Relaxed structures: In2O3

Shear strain was applied to In2O3 between [100] and [001]. The strain is the decrease of the right angle between them, in hundredths of a radian. Only the atoms relaxed in the strained cells.

In2O3 (Pbca), relaxed in r2SCAN:
{"group": "Pbca", "cell": {"a": 5.515, "b": 5.7, "c": 15.947}, "sites": [["In", "8c", 0, 0.2027, 0.0707], ["In", "8c", 0.0025, 0.2431, 0.8182], ["O", "8c", 0.141, 0.1219, 0.2018], ["O", "8c", 0.1468, 0.6587, 0.5523], ["O", "8c", 0.2058, 0.5245, 0.8752]]}

In2O3 (Pbca), relaxed in PBEsol:
{"group": "Pbca", "cell": {"a": 5.52, "b": 5.697, "c": 15.944}, "sites": [["In", "8c", 0.0001, 0.204, 0.0705], ["In", "8c", 0.0024, 0.2427, 0.818], ["O", "8c", 0.1406, 0.1225, 0.2016], ["O", "8c", 0.1464, 0.6583, 0.5525], ["O", "8c", 0.2065, 0.5237, 0.8752]]}

In2O3 (Pbca), relaxed in r2SCAN+D3(BJ)-ATM:
{"group": "Pbca", "cell": {"a": 5.506, "b": 5.688, "c": 15.915}, "sites": [["In", "8c", 0, 0.2033, 0.0706], ["In", "8c", 0.0025, 0.2424, 0.8181], ["O", "8c", 0.141, 0.1222, 0.2018], ["O", "8c", 0.1467, 0.6585, 0.5524], ["O", "8c", 0.2057, 0.5238, 0.8753]]}

In2O3 (Pbca), +0.75% shear strain between [100] and [001], relaxed in r2SCAN:
{"group": "P2_1/c", "cell": {"a": 5.515, "b": 5.7, "c": 15.947, "beta": 90.43}, "sites": [["In", "4e", 0.0004, 0.2025, 0.9294], ["In", "4e", 0.0027, 0.2433, 0.1817], ["In", "4e", 0.4977, 0.743, 0.182], ["In", "4e", 0.4997, 0.2028, 0.5708], ["O", "4e", 0.1408, 0.1217, 0.7982], ["O", "4e", 0.1473, 0.6587, 0.4478], ["O", "4e", 0.2057, 0.5243, 0.1246], ["O", "4e", 0.2941, 0.0248, 0.1249], ["O", "4e", 0.3536, 0.1587, 0.4475], ["O", "4e", 0.3588, 0.6221, 0.7981]]}

In2O3 (Pbca), +0.75% shear strain between [100] and [001], relaxed in PBEsol:
{"group": "P2_1/c", "cell": {"a": 5.52, "b": 5.697, "c": 15.944, "beta": 90.43}, "sites": [["In", "4e", 0.0004, 0.2038, 0.9295], ["In", "4e", 0.0026, 0.2429, 0.1819], ["In", "4e", 0.4978, 0.7426, 0.1822], ["In", "4e", 0.4997, 0.2041, 0.5706], ["O", "4e", 0.1404, 0.1223, 0.7984], ["O", "4e", 0.1468, 0.6583, 0.4477], ["O", "4e", 0.2065, 0.5235, 0.1247], ["O", "4e", 0.2934, 0.0239, 0.125], ["O", "4e", 0.354, 0.1584, 0.4473], ["O", "4e", 0.3591, 0.6228, 0.7983]]}

In2O3 (Pbca), +1.5% shear strain between [100] and [001], relaxed in r2SCAN:
{"group": "P2_1/c", "cell": {"a": 5.515, "b": 5.7, "c": 15.947, "beta": 90.86}, "sites": [["In", "4e", 0.0008, 0.2024, 0.9295], ["In", "4e", 0.0028, 0.2434, 0.1816], ["In", "4e", 0.4978, 0.7429, 0.1821], ["In", "4e", 0.4993, 0.2029, 0.5709], ["O", "4e", 0.1406, 0.1214, 0.7983], ["O", "4e", 0.1477, 0.6587, 0.448], ["O", "4e", 0.2056, 0.5241, 0.1245], ["O", "4e", 0.2941, 0.025, 0.125], ["O", "4e", 0.3539, 0.1587, 0.4473], ["O", "4e", 0.3586, 0.6223, 0.798]]}

In2O3 (Pbca), +1.5% shear strain between [100] and [001], relaxed in PBEsol:
{"group": "P2_1/c", "cell": {"a": 5.52, "b": 5.697, "c": 15.944, "beta": 90.86}, "sites": [["In", "4e", 0.0008, 0.2037, 0.9296], ["In", "4e", 0.0028, 0.243, 0.1818], ["In", "4e", 0.498, 0.7425, 0.1823], ["In", "4e", 0.4994, 0.2043, 0.5707], ["O", "4e", 0.1402, 0.122, 0.7985], ["O", "4e", 0.1472, 0.6583, 0.4478], ["O", "4e", 0.2064, 0.5232, 0.1246], ["O", "4e", 0.2933, 0.0242, 0.1251], ["O", "4e", 0.3544, 0.1584, 0.4471], ["O", "4e", 0.3589, 0.6229, 0.7982]]}

In2O3 (Pbca), +2.25% shear strain between [100] and [001], relaxed in r2SCAN:
{"group": "P2_1/c", "cell": {"a": 5.515, "b": 5.7, "c": 15.948, "beta": 91.29}, "sites": [["In", "4e", 0.0011, 0.2022, 0.9296], ["In", "4e", 0.003, 0.2436, 0.1815], ["In", "4e", 0.498, 0.7428, 0.1822], ["In", "4e", 0.499, 0.203, 0.571], ["O", "4e", 0.1404, 0.1211, 0.7983], ["O", "4e", 0.1481, 0.6587, 0.4482], ["O", "4e", 0.2055, 0.5239, 0.1244], ["O", "4e", 0.294, 0.0253, 0.1251], ["O", "4e", 0.3543, 0.1587, 0.4471], ["O", "4e", 0.3584, 0.6225, 0.798]]}

In2O3 (Pbca), +2.25% shear strain between [100] and [001], relaxed in PBEsol:
{"group": "P2_1/c", "cell": {"a": 5.52, "b": 5.697, "c": 15.945, "beta": 91.29}, "sites": [["In", "4e", 0.0011, 0.2035, 0.9297], ["In", "4e", 0.0029, 0.2431, 0.1817], ["In", "4e", 0.4982, 0.7424, 0.1824], ["In", "4e", 0.499, 0.2044, 0.5708], ["O", "4e", 0.14, 0.1218, 0.7985], ["O", "4e", 0.1477, 0.6583, 0.448], ["O", "4e", 0.2063, 0.523, 0.1245], ["O", "4e", 0.2933, 0.0245, 0.1252], ["O", "4e", 0.3547, 0.1584, 0.447], ["O", "4e", 0.3587, 0.6231, 0.7982]]}

In2O3 (Pbca), +2.25% shear strain between [100] and [001], relaxed in r2SCAN+D3(BJ)-ATM:
{"group": "P2_1/c", "cell": {"a": 5.506, "b": 5.688, "c": 15.916, "beta": 91.29}, "sites": [["In", "4e", 0.0011, 0.2028, 0.9296], ["In", "4e", 0.003, 0.2429, 0.1815], ["In", "4e", 0.498, 0.7422, 0.1823], ["In", "4e", 0.4989, 0.2037, 0.5709], ["O", "4e", 0.1404, 0.1214, 0.7983], ["O", "4e", 0.1481, 0.6585, 0.4482], ["O", "4e", 0.2054, 0.5232, 0.1243], ["O", "4e", 0.2941, 0.0246, 0.1251], ["O", "4e", 0.3545, 0.1586, 0.4471], ["O", "4e", 0.3583, 0.6228, 0.798]]}
